Relaxed structures: KNaFeF4

A uniaxial stress strained KNaFeF4 along [001]. Positive strain is tensile. The atoms and the rest of the lattice relaxed, so that the only stress is the imposed one.

KNaFeF4 (I4mm), spin-polarized, unstable to distortion according to a learned potential, relaxed in PBEsol:
{"group": "I4mm", "cell": {"a": 4.131, "c": 12.097}, "sites": [["F", "2a", 0, 0, 0.1669], ["F", "2a", 0, 0, 0.8411], ["F", "4b", 0, 0.5, 0.4934], ["Fe", "2a", 0, 0, 0.0021], ["K", "2a", 0, 0, 0.6403], ["Na", "2a", 0, 0, 0.3628]]}

KNaFeF4 (I4mm), -2% uniaxial strain along [001], spin-polarized, relaxed in PBEsol:
{"group": "I4mm", "cell": {"a": 4.156, "c": 11.854}, "sites": [["F", "2a", 0, 0, 0.1691], ["F", "2a", 0, 0, 0.8401], ["F", "4b", 0, 0.5, 0.4932], ["Fe", "2a", 0, 0, 0.0027], ["K", "2a", 0, 0, 0.6383], ["Na", "2a", 0, 0, 0.3633]]}

KNaFeF4 (I4mm), -1% uniaxial strain along [001], spin-polarized, relaxed in PBEsol:
{"group": "I4mm", "cell": {"a": 4.143, "c": 11.975}, "sites": [["F", "2a", 0, 0, 0.168], ["F", "2a", 0, 0, 0.8406], ["F", "4b", 0, 0.5, 0.4934], ["Fe", "2a", 0, 0, 0.0024], ["K", "2a", 0, 0, 0.6393], ["Na", "2a", 0, 0, 0.3629]]}

KNaFeF4 (I4mm), +1% uniaxial strain along [001], spin-polarized, relaxed in PBEsol:
{"group": "I4mm", "cell": {"a": 4.12, "c": 12.217}, "sites": [["F", "2a", 0, 0, 0.1657], ["F", "2a", 0, 0, 0.8415], ["F", "4b", 0, 0.5, 0.4935], ["Fe", "2a", 0, 0, 0.0018], ["K", "2a", 0, 0, 0.6412], ["Na", "2a", 0, 0, 0.3628]]}

KNaFeF4 (I4mm), +2% uniaxial strain along [001], spin-polarized, relaxed in PBEsol:
{"group": "I4mm", "cell": {"a": 4.109, "c": 12.338}, "sites": [["F", "2a", 0, 0, 0.1644], ["F", "2a", 0, 0, 0.842], ["F", "4b", 0, 0.5, 0.4934], ["Fe", "2a", 0, 0, 0.0014], ["K", "2a", 0, 0, 0.6421], ["Na", "2a", 0, 0, 0.3632]]}

KNaFeF4 (I4mm), +2% uniaxial strain along [001], other dimensions held, spin-polarized, relaxed in PBEsol:
{"group": "I4mm", "cell": {"a": 4.132, "c": 12.338}, "sites": [["F", "2a", 0, 0, 0.1638], ["F", "2a", 0, 0, 0.8422], ["F", "4b", 0, 0.5, 0.4934], ["Fe", "2a", 0, 0, 0.0013], ["K", "2a", 0, 0, 0.6418], ["Na", "2a", 0, 0, 0.3641]]}
